Relaxed structures: Co

The amount of Fe in strained Co was varied, by putting it in place of one Co atom in cells of 36, 24 and 16 atoms. In each cell the atoms and the lattice normal to the strained plane relaxed.

Co (P63/mmc), under -3% of biaxial strain in the (0001) plane, spin-polarized, relaxed in PBE (Quantum ESPRESSO):
{"group": "P6_3/mmc", "cell": {"a": 2.413, "c": 4.106}, "sites": [["Co", "2c", "1/3", "2/3", 0.25]]}

Fe substituting for Co in Co (P63/mmc), under -3% of biaxial strain in the (0001) plane, 4.17% Fe, spin-polarized, relaxed in PBE (Quantum ESPRESSO):
{"group": "R32", "cell": {"a": 8.36, "c": 12.382}, "sites": [["Co", "6c", 0, 0, 0.1669], ["Co", "9d", 0, 0.1666, 0], ["Co", "9d", 0, 0.6661, 0], ["Co", "9e", 0, 0.5001, 0.5], ["Co", "18f", 0.0002, 0.1672, 0.3313], ["Co", "18f", 0.0005, 0.5002, 0.8326], ["Fe", "3b", 0, 0, 0.5]]}

Fe substituting for Co in Co (P63/mmc), under -3% of biaxial strain in the (0001) plane, 6.25% Fe, spin-polarized, relaxed in PBE (Quantum ESPRESSO):
{"group": "Fmm2", "cell": {"a": 8.277, "b": 9.653, "c": 8.36}, "sites": [["Co", "4a", 0, 0, 0.4584], ["Co", "8b", 0.25, 0.25, 0.2921], ["Co", "8c", 0, 0.1253, 0.7083], ["Co", "8c", 0, 0.1255, 0.2084], ["Co", "8c", 0, 0.2496, 0.4583], ["Co", "8d", 0.2462, 0, 0.2908], ["Co", "16e", 0.2466, 0.1253, 0.5419], ["Fe", "4a", 0, 0, 0.9582]]}
